Relaxed structures: Sn3GeTe4

A uniaxial stress strained Sn3GeTe4 along [001]. Positive strain is tensile. Indices refer to the conventional cell of the ordered crystal (P2/c). On the cubic axes of the simpler crystal in which Ge and Sn aren't told apart, [001] is of the type <211>. The atoms and the rest of the lattice relaxed, so that the only stress is the imposed one.

Sn3GeTe4 (P2/c), relaxed in r2SCAN (VASP):
{"group": "P2/c", "cell": {"a": 7.708, "b": 8.987, "c": 7.683, "beta": 109.59}, "sites": [["Ge", "2f", 0.5, 0.0925, 0.25], ["Sn", "2e", 0, 0.1162, 0.75], ["Sn", "2e", 0, 0.3961, 0.25], ["Sn", "2f", 0.5, 0.3849, 0.75], ["Te", "4g", 0.2515, 0.3718, 0.002], ["Te", "4g", 0.2643, 0.1176, 0.5023]]}

Sn3GeTe4 (P2/c), relaxed in SCAN+rVV10 (VASP):
{"group": "P2/c", "cell": {"a": 7.632, "b": 8.823, "c": 7.614, "beta": 109.47}, "sites": [["Ge", "2f", 0.5, 0.1015, 0.25], ["Sn", "2e", 0, 0.1178, 0.75], ["Sn", "2e", 0, 0.3914, 0.25], ["Sn", "2f", 0.5, 0.3815, 0.75], ["Te", "4g", 0.255, 0.3675, 0.0062], ["Te", "4g", 0.2628, 0.1196, 0.4994]]}

Sn3GeTe4 (P2/c), -3% uniaxial strain along [001], relaxed in r2SCAN (VASP):
{"group": "P2/c", "cell": {"a": 7.81, "b": 9.019, "c": 7.452, "beta": 109.68}, "sites": [["Ge", "2f", 0.5, 0.0926, 0.25], ["Sn", "2e", 0, 0.1166, 0.75], ["Sn", "2e", 0, 0.3963, 0.25], ["Sn", "2f", 0.5, 0.3839, 0.75], ["Te", "4g", 0.252, 0.3707, 0.0028], ["Te", "4g", 0.2641, 0.1184, 0.5012]]}

Sn3GeTe4 (P2/c), -3% uniaxial strain along [001], relaxed in PBEsol (GPAW):
{"group": "P2/c", "cell": {"a": 7.696, "b": 8.784, "c": 7.338, "beta": 109.59}, "sites": [["Ge", "2f", 0.5, 0.1205, 0.25], ["Sn", "2e", 0, 0.1232, 0.75], ["Sn", "2e", 0, 0.3762, 0.25], ["Sn", "2f", 0.5, 0.3749, 0.75], ["Te", "4g", 0.2558, 0.3677, 0.0066], ["Te", "4g", 0.2631, 0.1188, 0.4998]]}

Sn3GeTe4 (P2/c), -1.5% uniaxial strain along [001], relaxed in r2SCAN (VASP):
{"group": "P2/c", "cell": {"a": 7.751, "b": 9.002, "c": 7.567, "beta": 109.61}, "sites": [["Ge", "2f", 0.5, 0.0933, 0.25], ["Sn", "2e", 0, 0.117, 0.75], ["Sn", "2e", 0, 0.3957, 0.25], ["Sn", "2f", 0.5, 0.3838, 0.75], ["Te", "4g", 0.252, 0.3713, 0.0027], ["Te", "4g", 0.264, 0.1179, 0.5015]]}

Sn3GeTe4 (P2/c), -1.5% uniaxial strain along [001], relaxed in PBEsol (GPAW):
{"group": "P2/c", "cell": {"a": 7.647, "b": 8.754, "c": 7.451, "beta": 109.49}, "sites": [["Ge", "2f", 0.5, 0.1203, 0.25], ["Sn", "2e", 0, 0.1227, 0.75], ["Sn", "2e", 0, 0.3763, 0.25], ["Sn", "2f", 0.5, 0.3753, 0.75], ["Te", "4g", 0.2557, 0.3675, 0.0065], ["Te", "4g", 0.2631, 0.119, 0.4999]]}

Sn3GeTe4 (P2/c), +1.5% uniaxial strain along [001], relaxed in r2SCAN (VASP):
{"group": "P2/c", "cell": {"a": 7.669, "b": 8.962, "c": 7.798, "beta": 109.55}, "sites": [["Ge", "2f", 0.5, 0.0922, 0.25], ["Sn", "2e", 0, 0.1163, 0.75], ["Sn", "2e", 0, 0.3959, 0.25], ["Sn", "2f", 0.5, 0.385, 0.75], ["Te", "4g", 0.2508, 0.3725, 0.001], ["Te", "4g", 0.2646, 0.1172, 0.5032]]}

Sn3GeTe4 (P2/c), +1.5% uniaxial strain along [001], relaxed in PBEsol (GPAW):
{"group": "P2/c", "cell": {"a": 7.532, "b": 8.694, "c": 7.678, "beta": 109.31}, "sites": [["Ge", "2f", 0.5, 0.1208, 0.25], ["Sn", "2e", 0, 0.1229, 0.75], ["Sn", "2e", 0, 0.376, 0.25], ["Sn", "2f", 0.5, 0.3751, 0.75], ["Te", "4g", 0.2559, 0.3677, 0.0068], ["Te", "4g", 0.2627, 0.119, 0.4996]]}

Sn3GeTe4 (P2/c), +3% uniaxial strain along [001], relaxed in r2SCAN (VASP):
{"group": "P2/c", "cell": {"a": 7.613, "b": 8.923, "c": 7.913, "beta": 109.47}, "sites": [["Ge", "2f", 0.5, 0.1555, 0.25], ["Sn", "2e", 0, 0.13, 0.75], ["Sn", "2e", 0, 0.3514, 0.25], ["Sn", "2f", 0.5, 0.3638, 0.75], ["Te", "4g", 0.2565, 0.1221, 0.4944], ["Te", "4g", 0.2601, 0.3671, 0.0106]]}

Sn3GeTe4 (P2/c), +3% uniaxial strain along [001], relaxed in PBEsol (GPAW):
{"group": "P2/c", "cell": {"a": 7.474, "b": 8.685, "c": 7.791, "beta": 109.42}, "sites": [["Ge", "2f", 0.5, 0.1242, 0.25], ["Sn", "2e", 0, 0.1236, 0.75], ["Sn", "2e", 0, 0.3733, 0.25], ["Sn", "2f", 0.5, 0.3742, 0.75], ["Te", "4g", 0.2564, 0.3677, 0.0074], ["Te", "4g", 0.2621, 0.1192, 0.4991]]}

Sn3GeTe4 (P2/c), +3% uniaxial strain along [001], other dimensions held, relaxed in r2SCAN (VASP):
{"group": "P2/c", "cell": {"a": 7.734, "b": 8.981, "c": 7.913, "beta": 110.11}, "sites": [["Ge", "2f", 0.5, 0.0901, 0.25], ["Sn", "2e", 0, 0.1156, 0.75], ["Sn", "2e", 0, 0.3971, 0.25], ["Sn", "2f", 0.5, 0.3862, 0.75], ["Te", "4g", 0.2499, 0.3741, 0.9996], ["Te", "4g", 0.265, 0.1161, 0.5045]]}

Sn3GeTe4 (P2/c), +3% uniaxial strain along [001], other dimensions held, relaxed in PBEsol (GPAW):
{"group": "P2/c", "cell": {"a": 7.608, "b": 8.731, "c": 7.791, "beta": 109.97}, "sites": [["Ge", "2f", 0.5, 0.1209, 0.25], ["Sn", "2e", 0, 0.1229, 0.75], ["Sn", "2e", 0, 0.3759, 0.25], ["Sn", "2f", 0.5, 0.3751, 0.75], ["Te", "4g", 0.2558, 0.3677, 0.0069], ["Te", "4g", 0.2628, 0.119, 0.4992]]}
